Relaxed structures: AgTlRhF6

One point defect at a time was put into AgTlRhF6: Tl interstitial; Cu interstitial. The perfect cell has 27 atoms. Its lattice was held, and the atoms relaxed.

AgTlRhF6 (P312), spin-polarized, relaxed in r2SCAN:
{"group": "P312", "cell": {"a": 5.901, "c": 5.329}, "sites": [["Ag", "1d", "1/3", "2/3", 0.5], ["F", "6l", 0.3973, 0.0552, 0.7001], ["Rh", "1f", "2/3", "1/3", 0.5], ["Tl", "1a", 0, 0, 0]]}

AgTlRhF6 (P312), spin-polarized, relaxed in PBEsol:
{"group": "P312", "cell": {"a": 5.883, "c": 5.38}, "sites": [["Ag", "1d", "1/3", "2/3", 0.5], ["F", "6l", 0.397, 0.0549, 0.6977], ["Rh", "1f", "2/3", "1/3", 0.5], ["Tl", "1a", 0, 0, 0]]}

A neutral Tl interstitial in AgTlRhF6 (P312), 27-atom cell, spin-polarized, relaxed in r2SCAN:
{"group": "R32", "cell": {"a": 10.222, "c": 15.986}, "sites": [["Ag", "3a", 0, 0, 0], ["Ag", "6c", 0, 0, 0.29], ["F", "18f", 0.0631, 0.2244, 0.9251], ["F", "18f", 0.0727, 0.4992, 0.923], ["F", "18f", 0.1015, 0.2309, 0.6174], ["Rh", "9d", 0, 0.3314, 0], ["Tl", "3b", 0, 0, 0.5], ["Tl", "9e", 0, 0.6449, 0.5]]}

A neutral Tl interstitial in AgTlRhF6 (P312), 27-atom cell, spin-polarized, relaxed in PBEsol:
{"group": "R32", "cell": {"a": 10.19, "c": 16.139}, "sites": [["Ag", "3a", 0, 0, 0], ["Ag", "6c", 0, 0, 0.3023], ["F", "18f", 0.0732, 0.23, 0.9287], ["F", "18f", 0.0821, 0.5079, 0.9273], ["F", "18f", 0.0957, 0.2338, 0.6102], ["Rh", "9d", 0, 0.3328, 0], ["Tl", "3b", 0, 0, 0.5], ["Tl", "9e", 0, 0.6452, 0.5]]}

A neutral Cu interstitial in AgTlRhF6 (P312), 27-atom cell, spin-polarized, relaxed in r2SCAN:
28
Lattice="2.9507 -5.1108 -5.3287 -5.9015 0 -5.3287 2.9507 5.1108 -5.3287" pbc="T T T"
F 1.817 0.278 -12.705
F -1.023 2.182 -12.581
F -0.864 -2.214 -12.396
Tl -0.176 -0.081 -10.908
Tl -2.87 5.06 -10.625
F -1.975 -2.841 -9.176
F -2.247 -0.074 -9.154
F 3.872 0.335 -9.142
F -2.011 2.901 -9.086
F 0.663 -1.732 -8.939
F 1.339 1.51 -8.931
Rh -0.265 -3.275 -8.175
Cu -3.008 -1.567 -8.191
Ag 2.896 -1.797 -8.105
Rh -2.973 1.5 -8.123
Rh 3.094 1.766 -8.083
Ag -0.107 3.344 -7.505
F 1.384 -3.58 -7.196
F -3.804 -0.113 -7.197
F -1.409 1.461 -6.952
F 2.158 3.104 -6.983
F -1.094 -2.07 -6.829
F 2.779 0.321 -6.796
Tl 0.472 0.111 -5.782
Ag -1.916 -1.484 -4.701
F -2.549 0.635 -4.24
F 0.571 -1.937 -4.03
F 1.344 1.664 -3.937

A neutral Cu interstitial in AgTlRhF6 (P312), 27-atom cell, spin-polarized, relaxed in PBEsol:
28
Lattice="2.9415 -5.0948 -5.3796 -5.8829 0 -5.3796 2.9415 5.0948 -5.3796" pbc="T T T"
F 1.879 0.271 -12.727
F -1.078 2.138 -12.67
F -0.884 -2.214 -12.503
Tl -0.174 -0.119 -10.994
Tl -2.907 5.036 -10.779
F -1.947 -2.91 -9.169
F -2.257 -0.057 -9.215
F 3.894 0.315 -9.205
F -2.063 2.9 -9.16
F 1.371 1.527 -9.122
F 0.649 -1.751 -9.043
Rh -0.245 -3.276 -8.213
Ag 2.886 -1.762 -8.209
Cu -3.013 -1.588 -8.229
Rh -2.985 1.492 -8.183
Rh 3.079 1.76 -8.193
Ag -0.121 3.317 -7.729
F 1.428 -3.542 -7.291
F -3.798 -0.078 -7.236
F 2.114 3.117 -7.144
F -1.404 1.472 -7.046
F -1.013 -2.041 -6.875
F 2.66 0.324 -6.93
Tl 0.442 0.156 -5.793
Ag -1.784 -1.416 -4.741
F -2.563 0.619 -4.247
F 0.647 -1.94 -4.069
F 1.305 1.645 -3.918
